Relaxed structures: Cu4SiGeSe6

In Cu4SiGeSe6, every Se atom was replaced by S or Te. Each began in the structure of Cu4SiGeSe6, and the atoms and the lattice relaxed within its symmetry.

Cu4SiGeS6 (Cm), relaxed in PBEsol:
{"group": "Cm", "cell": {"a": 6.378, "b": 10.933, "c": 6.379, "beta": 108.9}, "sites": [["Cu", "4b", 0.0021, 0.164, 0.4999], ["Cu", "4b", 0.4981, 0.1667, 0.9994], ["Ge", "2a", 0.4839, 0, 0.5164], ["S", "2a", 0.3552, 0, 0.1207], ["S", "2a", 0.3793, 0.5, 0.6457], ["S", "4b", 0.371, 0.1717, 0.6293], ["S", "4b", 0.3732, 0.3372, 0.1263], ["Si", "2a", 0.4854, 0.5, 0.0151]]}

Cu4SiGeS6 (Cm), held on the lattice of Cu4SiGeSe6, relaxed in r2SCAN:
{"group": "Cm", "cell": {"a": 6.793, "b": 11.633, "c": 6.794, "beta": 108.84}, "sites": [["Cu", "4b", 0.0018, 0.1687, 0.5121], ["Cu", "4b", 0.0246, 0.3015, 0.9713], ["Ge", "2a", 0.4672, 0, 0.5138], ["S", "2a", 0.327, 0, 0.1364], ["S", "2a", 0.3795, 0.5, 0.6657], ["S", "4b", 0.3643, 0.1689, 0.6264], ["S", "4b", 0.3771, 0.3423, 0.1261], ["Si", "2a", 0.4832, 0.5, 0.0198]]}

Cu4SiGeS6 (Cm), held on the lattice of Cu4SiGeSe6, relaxed in PBEsol:
{"group": "Cm", "cell": {"a": 6.737, "b": 11.558, "c": 6.739, "beta": 108.39}, "sites": [["Cu", "4b", 0.007, 0.1693, 0.5059], ["Cu", "4b", 0.4981, 0.1729, 0.9897], ["Ge", "2a", 0.4812, 0, 0.5168], ["S", "2a", 0.3423, 0, 0.1164], ["S", "2a", 0.3848, 0.5, 0.6582], ["S", "4b", 0.369, 0.1702, 0.6295], ["S", "4b", 0.3747, 0.3416, 0.1258], ["Si", "2a", 0.4864, 0.5, 0.0146]]}
